Relaxed structures: Rb2LuGaBr6

In Rb2LuGaBr6, a fraction x of the Br atoms was replaced by Cl. Every composition used one cell of 10 atoms with 6 of these sites, and the atoms and the lattice relaxed.

Rb2LuGaBr6 (R-3), relaxed in PBEsol (our DFT code):
{"group": "R-3", "cell": {"a": 8.064, "c": 18.573}, "sites": [["Br", "18f", 0.0265, 0.4364, 0.7507], ["Ga", "3b", 0, 0, 0.5], ["Lu", "3a", 0, 0, 0], ["Rb", "6c", 0, 0, 0.2426]]}

Rb2LuGaBr6 (R-3), relaxed in optB88-vdW (CP2K):
{"group": "R-3", "cell": {"a": 8.212, "c": 18.514}, "sites": [["Br", "18f", 0.0296, 0.4324, 0.7513], ["Ga", "3b", 0, 0, 0.5], ["Lu", "3a", 0, 0, 0], ["Rb", "6c", 0, 0, 0.2497]]}

Rb2LuGaBr5Cl (P1), unstable to distortion according to a learned potential, relaxed in r2SCAN (our DFT code):
10
Lattice="4.1396 2.5199 6.4858 -3.8591 2.505 6.3081 0.1282 -4.4552 6.1862" pbc="T T T"
Rb -0.05 0.121 4.645
Lu 4.12 2.483 6.531
Br -1.47 1.946 7.57
Br -0.196 -2.208 7.734
Cl 2.923 1.106 8.312
Ga 0.241 0.288 9.459
Br -2.382 -0.5 10.666
Br 0.557 2.738 11.279
Br 1.888 -1.405 11.439
Rb 0.348 0.514 14.261

Rb2LuGaBr5Cl (P1), unstable to distortion according to a learned potential, relaxed in HSE06 (our DFT code):
10
Lattice="4.1832 2.4774 6.5366 -3.9679 2.4527 6.4059 0.0863 -4.5106 6.3136" pbc="T T T"
Rb -0.029 -0.003 4.641
Lu 4.16 2.443 6.581
Br -0.413 -2.161 7.664
Br -1.684 2.055 7.93
Cl 2.84 1.138 8.347
Ga 0.176 0.216 9.598
Br -2.406 -0.69 10.905
Br 1.993 -1.658 11.357
Br 0.674 2.544 11.618
Rb 0.23 0.483 14.547

Rb2LuGaBr3Cl3 (P1), relaxed in PBEsol (our DFT code) (doubtful):
10
Lattice="3.9492 2.4766 6.2601 -3.8303 2.514 6.1716 0.0908 -4.3356 5.9722" pbc="T T T"
Rb 0.102 -0.047 4.376
Lu -3.781 2.513 6.203
Br -0.373 -2 7.345
Cl -1.725 2.187 7.669
Cl 2.622 1.118 7.966
Ga 0.096 0.365 9.158
Cl -2.361 -0.519 10.427
Br 1.8 -1.426 10.802
Br 0.615 2.677 11.066
Rb 0.119 0.593 13.977

Rb2LuGaBr3Cl3 (P1), relaxed in HSE06 (our DFT code):
10
Lattice="4.0243 2.5104 6.4242 -3.9375 2.5815 6.342 0.1046 -4.4167 6.1298" pbc="T T T"
Rb 0.085 -0.06 4.472
Lu -3.885 2.583 6.376
Br -0.4 -2.05 7.507
Cl -1.813 2.276 7.863
Cl 2.683 1.142 8.151
Ga 0.101 0.355 9.418
Cl -2.448 -0.508 10.738
Br 1.87 -1.497 11.077
Br 0.62 2.753 11.398
Rb 0.11 0.627 14.374

Rb2LuGaBrCl5 (P1), relaxed in r2SCAN (our DFT code):
10
Lattice="3.7722 2.3669 6.0619 -4.005 2.3932 6.2018 -0.0933 -4.4157 6.0033" pbc="T T T"
Rb 0.049 -0.054 4.484
Lu -0.12 -4.363 6.027
Cl -0.726 -2.175 7.221
Cl 2.236 1.036 7.659
Cl -2.054 2.074 7.832
Ga -0.174 0.156 9.09
Cl 1.688 -1.667 10.445
Cl -2.562 -0.687 10.621
Br 0.367 2.443 10.966
Rb -0.265 0.37 13.859

Rb2LuGaBrCl5 (P1), relaxed in HSE06 (our DFT code):
10
Lattice="3.8332 2.3916 6.2045 -4.0075 2.4227 6.3072 -0.0607 -4.4238 6.1086" pbc="T T T"
Rb 0.053 -0.061 4.516
Lu -0.088 -4.368 6.135
Cl -0.681 -2.157 7.317
Cl 2.326 1.075 7.857
Cl -2.022 2.122 7.924
Ga -0.122 0.18 9.277
Cl 1.75 -1.677 10.706
Cl -2.564 -0.676 10.779
Br 0.411 2.476 11.221
Rb -0.183 0.42 14.166

Rb2LuGaCl6 (R-3), relaxed in r2SCAN (our DFT code):
{"group": "R-3", "cell": {"a": 7.795, "c": 17.844}, "sites": [["Cl", "18f", 0.0322, 0.4398, 0.7496], ["Ga", "3b", 0, 0, 0.5], ["Lu", "3a", 0, 0, 0], ["Rb", "6c", 0, 0, 0.2459]]}

Rb2LuGaCl6 (R-3), relaxed in HSE06 (our DFT code):
{"group": "R-3", "cell": {"a": 7.837, "c": 18.302}, "sites": [["Cl", "18f", 0.0339, 0.4392, 0.7485], ["Ga", "3b", 0, 0, 0.5], ["Lu", "3a", 0, 0, 0], ["Rb", "6c", 0, 0, 0.2401]]}

Rb2LuGaCl6 (R-3), relaxed in optB88-vdW (CP2K):
{"group": "R-3", "cell": {"a": 7.81, "c": 17.525}, "sites": [["Cl", "18f", 0.033, 0.4361, 0.7506], ["Ga", "3b", 0, 0, 0.5], ["Lu", "3a", 0, 0, 0], ["Rb", "6c", 0, 0, 0.2498]]}
